Relaxed structures: LaBiAl2O6

Biaxial strain was applied to LaBiAl2O6 in the (0001) plane. Positive strain is tensile. The atoms and the rest of the lattice relaxed, so that the only stress is the imposed one.

LaBiAl2O6 (R32), unstable to distortion according to a learned potential, relaxed in r2SCAN:
{"group": "R32", "cell": {"a": 5.366, "c": 13.044}, "sites": [["Al", "6c", 0, 0, 0.2504], ["Bi", "3b", 0, 0, 0.5], ["La", "3a", 0, 0, 0], ["O", "9d", 0, 0.4579, 0], ["O", "9e", 0, 0.5518, 0.5]]}

LaBiAl2O6 (R32), unstable to distortion according to a learned potential, relaxed in r2SCAN+D3(BJ)-ATM:
{"group": "R32", "cell": {"a": 5.353, "c": 13.014}, "sites": [["Al", "6c", 0, 0, 0.2504], ["Bi", "3b", 0, 0, 0.5], ["La", "3a", 0, 0, 0], ["O", "9d", 0, 0.4586, 0], ["O", "9e", 0, 0.5511, 0.5]]}

LaBiAl2O6 (R32), -1% biaxial strain in the (0001) plane, relaxed in r2SCAN:
{"group": "R32", "cell": {"a": 5.312, "c": 13.108}, "sites": [["Al", "6c", 0, 0, 0.2503], ["Bi", "3b", 0, 0, 0.5], ["La", "3a", 0, 0, 0], ["O", "9d", 0, 0.461, 0], ["O", "9e", 0, 0.5491, 0.5]]}

LaBiAl2O6 (R32), -1% biaxial strain in the (0001) plane, relaxed in PBEsol:
{"group": "R32", "cell": {"a": 5.303, "c": 13.065}, "sites": [["Al", "6c", 0, 0, 0.2503], ["Bi", "3b", 0, 0, 0.5], ["La", "3a", 0, 0, 0], ["O", "9d", 0, 0.4585, 0], ["O", "9e", 0, 0.5498, 0.5]]}

LaBiAl2O6 (R32), -1% biaxial strain in the (0001) plane, relaxed in r2SCAN+D3(BJ)-ATM:
{"group": "R32", "cell": {"a": 5.3, "c": 13.077}, "sites": [["Al", "6c", 0, 0, 0.2503], ["Bi", "3b", 0, 0, 0.5], ["La", "3a", 0, 0, 0], ["O", "9d", 0, 0.4617, 0], ["O", "9e", 0, 0.5483, 0.5]]}

LaBiAl2O6 (R32), +1% biaxial strain in the (0001) plane, relaxed in r2SCAN:
{"group": "R32", "cell": {"a": 5.419, "c": 12.984}, "sites": [["Al", "6c", 0, 0, 0.2505], ["Bi", "3b", 0, 0, 0.5], ["La", "3a", 0, 0, 0], ["O", "9d", 0, 0.455, 0], ["O", "9e", 0, 0.5543, 0.5]]}

LaBiAl2O6 (R32), +1% biaxial strain in the (0001) plane, relaxed in PBEsol:
{"group": "R32", "cell": {"a": 5.41, "c": 12.933}, "sites": [["Al", "6c", 0, 0, 0.2504], ["Bi", "3b", 0, 0, 0.5], ["La", "3a", 0, 0, 0], ["O", "9d", 0, 0.4523, 0], ["O", "9e", 0, 0.5552, 0.5]]}

LaBiAl2O6 (R32), +1% biaxial strain in the (0001) plane, relaxed in r2SCAN+D3(BJ)-ATM:
{"group": "R32", "cell": {"a": 5.407, "c": 12.953}, "sites": [["Al", "6c", 0, 0, 0.2505], ["Bi", "3b", 0, 0, 0.5], ["La", "3a", 0, 0, 0], ["O", "9d", 0, 0.4556, 0], ["O", "9e", 0, 0.5537, 0.5]]}

LaBiAl2O6 (R32), +2% biaxial strain in the (0001) plane, relaxed in r2SCAN:
{"group": "R32", "cell": {"a": 5.473, "c": 12.925}, "sites": [["Al", "6c", 0, 0, 0.2506], ["Bi", "3b", 0, 0, 0.5], ["La", "3a", 0, 0, 0], ["O", "9d", 0, 0.4523, 0], ["O", "9e", 0, 0.5566, 0.5]]}

LaBiAl2O6 (R32), +2% biaxial strain in the (0001) plane, relaxed in PBEsol:
{"group": "R32", "cell": {"a": 5.464, "c": 12.87}, "sites": [["Al", "6c", 0, 0, 0.2505], ["Bi", "3b", 0, 0, 0.5], ["La", "3a", 0, 0, 0], ["O", "9d", 0, 0.4496, 0], ["O", "9e", 0, 0.5575, 0.5]]}

LaBiAl2O6 (R32), +2% biaxial strain in the (0001) plane, relaxed in r2SCAN+D3(BJ)-ATM:
{"group": "R32", "cell": {"a": 5.46, "c": 12.894}, "sites": [["Al", "6c", 0, 0, 0.2506], ["Bi", "3b", 0, 0, 0.5], ["La", "3a", 0, 0, 0], ["O", "9d", 0, 0.4529, 0], ["O", "9e", 0, 0.556, 0.5]]}

LaBiAl2O6 (R32), +2% biaxial strain in the (0001) plane, other dimensions held, relaxed in r2SCAN:
{"group": "R32", "cell": {"a": 5.473, "c": 13.044}, "sites": [["Al", "6c", 0, 0, 0.2506], ["Bi", "3b", 0, 0, 0.5], ["La", "3a", 0, 0, 0], ["O", "9d", 0, 0.4523, 0], ["O", "9e", 0, 0.5569, 0.5]]}

LaBiAl2O6 (R32), +2% biaxial strain in the (0001) plane, other dimensions held, relaxed in PBEsol:
{"group": "R32", "cell": {"a": 5.464, "c": 12.997}, "sites": [["Al", "6c", 0, 0, 0.2505], ["Bi", "3b", 0, 0, 0.5], ["La", "3a", 0, 0, 0], ["O", "9d", 0, 0.4496, 0], ["O", "9e", 0, 0.5578, 0.5]]}

LaBiAl2O6 (R32), +2% biaxial strain in the (0001) plane, other dimensions held, relaxed in r2SCAN+D3(BJ)-ATM:
{"group": "R32", "cell": {"a": 5.46, "c": 13.014}, "sites": [["Al", "6c", 0, 0, 0.2506], ["Bi", "3b", 0, 0, 0.5], ["La", "3a", 0, 0, 0], ["O", "9d", 0, 0.4529, 0], ["O", "9e", 0, 0.5563, 0.5]]}
